Relaxed structures: LaYAl2O6

In LaYAl2O6, one Y atom in 4 was replaced by Sc, Ti or Bi. All runs used one cell of 40 atoms, in which the atoms and the lattice relaxed.

Sc substituting for Y in LaYAl2O6 (R32), 1 in 4, relaxed in PBE (VASP):
{"group": "R32", "cell": {"a": 10.696, "c": 12.998}, "sites": [["Al", "6c", 0, 0, 0.2502], ["Al", "18f", 0.0026, 0.502, 0.2507], ["La", "3a", 0, 0, 0], ["La", "9d", 0, 0.5011, 0], ["O", "9d", 0, 0.2781, 0], ["O", "9d", 0, 0.7754, 0], ["O", "9e", 0, 0.2004, 0.5], ["O", "9e", 0, 0.7127, 0.5], ["O", "18f", 0.047, 0.1686, 0.1658], ["O", "18f", 0.0574, 0.8902, 0.669], ["Sc", "3b", 0, 0, 0.5], ["Y", "9e", 0, 0.5015, 0.5]]}

Ti substituting for Y in LaYAl2O6 (R32), 1 in 4, spin-polarized, relaxed in PBE (VASP):
{"group": "R32", "cell": {"a": 10.682, "c": 13.033}, "sites": [["Al", "6c", 0, 0, 0.2492], ["Al", "18f", 0.0037, 0.503, 0.2515], ["La", "3a", 0, 0, 0], ["La", "9d", 0, 0.5019, 0], ["O", "9d", 0, 0.2798, 0], ["O", "9d", 0, 0.7751, 0], ["O", "9e", 0, 0.1929, 0.5], ["O", "9e", 0, 0.7134, 0.5], ["O", "18f", 0.0475, 0.17, 0.1645], ["O", "18f", 0.0585, 0.8893, 0.6726], ["Ti", "3b", 0, 0, 0.5], ["Y", "9e", 0, 0.5023, 0.5]]}

Bi substituting for Y in LaYAl2O6 (R32), 1 in 4, relaxed in PBE (VASP):
{"group": "R32", "cell": {"a": 10.751, "c": 13.036}, "sites": [["Al", "6c", 0, 0, 0.2493], ["Al", "18f", 0.0018, 0.5013, 0.7493], ["Bi", "3b", 0, 0, 0.5], ["La", "3a", 0, 0, 0], ["La", "9d", 0, 0.4997, 0], ["O", "9d", 0, 0.2746, 0], ["O", "9d", 0, 0.7758, 0], ["O", "9e", 0, 0.2213, 0.5], ["O", "9e", 0, 0.7137, 0.5], ["O", "18f", 0.0473, 0.166, 0.1662], ["O", "18f", 0.0596, 0.8906, 0.6689], ["Y", "9e", 0, 0.4988, 0.5]]}
